Relaxed structures: GaAlBN3

In GaAlBN3, every Al atom was replaced by Sc, Y or In. Each began in the structure of GaAlBN3, and the atoms and the lattice relaxed within its symmetry.

GaScBN3 (P3m1), unstable to distortion according to a learned potential, relaxed in PBE (VASP):
{"group": "P3m1", "cell": {"a": 3.128, "c": 15.322}, "sites": [["B", "1a", 0, 0, 0.3292], ["B", "1a", 0, 0, 0.6541], ["Ga", "1c", "2/3", "1/3", 0.1854], ["Ga", "1c", "2/3", "1/3", 0.8159], ["N", "1a", 0, 0, 0.2306], ["N", "1a", 0, 0, 0.5579], ["N", "1a", 0, 0, 0.8635], ["N", "1c", "2/3", "1/3", 0.0594], ["N", "1c", "2/3", "1/3", 0.3633], ["N", "1c", "2/3", "1/3", 0.6873], ["Sc", "1a", 0, 0, 0.0013], ["Sc", "1c", "2/3", "1/3", 0.502]]}

GaScBN3 (P3m1), held on the lattice of GaAlBN3, relaxed in PBE (VASP):
{"group": "P3m1", "cell": {"a": 2.993, "c": 14.667}, "sites": [["B", "1a", 0, 0, 0.3318], ["B", "1a", 0, 0, 0.6568], ["Ga", "1c", "2/3", "1/3", 0.1853], ["Ga", "1c", "2/3", "1/3", 0.8154], ["N", "1a", 0, 0, 0.231], ["N", "1a", 0, 0, 0.5585], ["N", "1a", 0, 0, 0.8626], ["N", "1c", "2/3", "1/3", 0.0597], ["N", "1c", "2/3", "1/3", 0.3623], ["N", "1c", "2/3", "1/3", 0.687], ["Sc", "1a", 0, 0, 0.9995], ["Sc", "1c", "2/3", "1/3", 0.5002]]}
